Relaxed structures: Co2Ag3Cu

Shear strain was applied to Co2Ag3Cu between [100] and [010]. The strain is the decrease of the right angle between them, in hundredths of a radian. Indices refer to the conventional cell of the ordered crystal (P2/m). Only the atoms relaxed in the strained cells.

Co2Ag3Cu (P2/m), +0.75% shear strain between [100] and [010], spin-polarized, relaxed in PBEsol (VASP):
{"group": "P-1", "cell": {"a": 2.655, "b": 4.757, "c": 6.611, "alpha": 86.45, "beta": 89.97, "gamma": 89.57}, "sites": [["Ag", "1e", 0.5, 0.5, 0], ["Ag", "2i", 0.0013, 0.6688, 0.3347], ["Co", "2i", 0.4991, 0.1448, 0.3427], ["Cu", "1a", 0, 0, 0]]}

Co2Ag3Cu (P2/m), +1.5% shear strain between [100] and [010], spin-polarized, relaxed in PBEsol (VASP):
{"group": "P-1", "cell": {"a": 2.655, "b": 4.757, "c": 6.611, "alpha": 86.45, "beta": 89.95, "gamma": 89.14}, "sites": [["Ag", "1e", 0.5, 0.5, 0], ["Ag", "2i", 0.0028, 0.6688, 0.3347], ["Co", "2i", 0.4981, 0.1448, 0.3427], ["Cu", "1a", 0, 0, 0]]}

Co2Ag3Cu (P2/m), +2.25% shear strain between [100] and [010], spin-polarized, relaxed in PBEsol (VASP):
{"group": "P-1", "cell": {"a": 2.655, "b": 4.758, "c": 6.611, "alpha": 86.45, "beta": 89.92, "gamma": 88.71}, "sites": [["Ag", "1e", 0.5, 0.5, 0], ["Ag", "2i", 0.0041, 0.6688, 0.3347], ["Co", "2i", 0.4971, 0.1448, 0.3426], ["Cu", "1a", 0, 0, 0]]}
